Orthorhombic CsCaI3 from first principles

This crystal was derived from CsPbI3 (Pnma) by relaxing it anew from a structure of space group Cmcm, then replacing Pb by Ca.

We optimised the atoms and lattice with plane-wave HSE06 in VASP, keeping the symmetry. We then ran G0W0@r2SCAN (VASP) on the result. For comparison we relaxed it with r2SCAN (VASP).

Computing times, on virtual CPUs of a shared Intel Xeon server
Method | k-points | One run
HSE06 (VASP) | 3×3×1 | 6.9 min on 4 CPUs
r2SCAN (VASP) | 6×6×2 | 4.6 min on 8 CPUs
PBEsol0 (VASP) | 3×3×1 | 3.2 min on 6 CPUs
G0W0@r2SCAN (VASP) | 3×3×1 | 11 min on 16 CPUs
evGW@r2SCAN (VASP) | 2×2×1 | 7.2 min on 16 CPUs
One run is the wall time to compute the 10-atom cell from scratch, at fixed geometry with those k-points, plus any analysis of its bands, orbitals and charges, which differs between methods. Semilocal runs correct the energies, forces and stresses of HSE06 (VASP) for a coarse k-mesh, and a single run's time leaves them out.

The G0W0@r2SCAN gap is rough, as its basis and k-mesh aren't fully converged. Spin-orbit coupling is left out of the properties listed below, though the crystal holds I. The formation energy's elemental references include the I2 molecule. The HSE06 k-mesh is coarse, which can put its gap about 0.1 eV off.

The crystal is orthorhombic (Cmcm). Its primitive cell in POSCAR format:
CsCaI3
1.0
2.3437 -8.0842 0
2.3437 8.0842 0
0 0 12.0286
I Cs Ca
6 2 2
Direct
0.0546 0.9454 0.25
0.9454 0.0546 0.75
0.6287 0.3713 0.5449
0.3713 0.6287 0.4551
0.3713 0.6287 0.0449
0.6287 0.3713 0.9551
0.7449 0.2551 0.25
0.2551 0.7449 0.75
0 0 0
0 0 0.5

Cs has 8 I at 3.87 to 4.01 Å; Ca has 6 I at 3.13 to 3.18 Å.

At 0 K, the machine-learned potential MACE-MPA-0 finds no imaginary vibration in a supercell of 40 atoms.

Property | Method and value
Band gap (eV) | HSE06 gives 4.62, G0W0@r2SCAN gives 6.12, r2SCAN gives 3.97
Formation energy (eV/atom) | HSE06 gives −1.842, r2SCAN gives −1.994
Volume per atom (Å³) | HSE06 gives 45.58, r2SCAN gives 44.91
Harmonic-mean electron mass (m_e) | r2SCAN gives 0.657
Harmonic-mean hole mass (m_e) | r2SCAN gives 1.03

In HSE06 the gap is indirect; the valence edge is mainly I p. evGW@r2SCAN tends to overestimate gaps. The self-consistent evGW@r2SCAN in the program VASP gives a band gap of 6.80 eV.